Relaxed structures: PtPdTe4

One point defect at a time was put into PtPdTe4: Te-on-Pd antisite; Pd-on-Pt antisite; Te-on-Pt antisite. The perfect cell has 24 atoms. Its lattice was held, and the atoms relaxed.

A neutral Te-on-Pd antisite in PtPdTe4 (P21/c), 24-atom cell, relaxed in rev-vdW-DF2 (VASP):
24
Lattice="6.6132 0 6.5982 -0.0573 6.6575 6.641 -0.0573 -6.6575 6.641" pbc="T T T"
Pd 0 0 0
Te 0.931 0.669 2.372
Pd -0.029 -3.329 3.321
Pt 3.307 0 3.299
Te -0.029 3.329 3.321
Te 2.386 -0.897 5.714
Te 0.836 -4.208 5.763
Te 0.894 2.364 6.006
Pt 3.278 -3.329 6.62
Pd -0.057 0 6.641
Pt 3.278 3.329 6.62
Te 4.204 0.93 7.553
Te 2.575 -2.379 8.985
Te 2.365 4.222 9.045
Te 0.79 0.881 9.094
Pt 3.249 0 9.94
Te 4.134 -4.222 10.836
Te 5.709 -0.881 10.786
Te 3.924 2.379 10.895
Te 2.294 -0.93 12.328
Te 5.605 -2.364 13.874
Te 5.662 4.208 14.117
Te 4.113 0.897 14.166
Te 5.568 -0.669 17.508

A neutral Pd-on-Pt antisite in PtPdTe4 (P21/c), 24-atom cell, relaxed in rev-vdW-DF2 (VASP):
24
Lattice="6.6132 0 6.5982 -0.0573 6.6575 6.641 -0.0573 -6.6575 6.641" pbc="T T T"
Pd 0 0 0
Te 0.859 0.884 2.438
Pd -0.029 -3.329 3.321
Pd 3.307 0 3.299
Pd -0.029 3.329 3.321
Te 2.388 -0.904 5.73
Te 0.834 -4.208 5.77
Te 0.847 2.437 5.755
Pt 3.278 -3.329 6.62
Pd -0.057 0 6.641
Pt 3.278 3.329 6.62
Te 4.156 0.885 7.509
Te 2.355 4.218 9.041
Te 2.376 -2.441 9.051
Te 0.803 0.875 9.097
Pt 3.249 0 9.94
Te 4.144 -4.218 10.839
Te 5.696 -0.875 10.783
Te 4.123 2.441 10.829
Te 2.343 -0.885 12.371
Te 5.652 -2.437 14.125
Te 5.664 4.208 14.11
Te 4.11 0.904 14.151
Te 5.64 -0.884 17.442

A neutral Te-on-Pt antisite in PtPdTe4 (P21/c), 24-atom cell, relaxed in rev-vdW-DF2 (VASP):
24
Lattice="6.6132 0 6.5982 -0.0573 6.6575 6.641 -0.0573 -6.6575 6.641" pbc="T T T"
Pd 0 0 0
Te 0.629 0.956 2.364
Pd -0.029 -3.329 3.321
Te 3.307 0 3.299
Pd -0.029 3.329 3.321
Te 0.874 2.403 5.725
Te 0.826 -4.203 5.776
Te 2.304 -0.968 5.93
Pt 3.278 -3.329 6.62
Pd -0.057 0 6.641
Pt 3.278 3.329 6.62
Te 4.142 0.862 7.502
Te 2.277 4.002 8.98
Te 2.384 -2.441 9.059
Te 0.801 0.86 9.122
Pt 3.249 0 9.94
Te 5.697 -0.86 10.758
Te 4.115 2.441 10.821
Te 4.221 -4.002 10.9
Te 2.357 -0.862 12.378
Te 4.194 0.968 13.951
Te 5.672 4.203 14.104
Te 5.625 -2.403 14.156
Te 5.87 -0.956 17.516
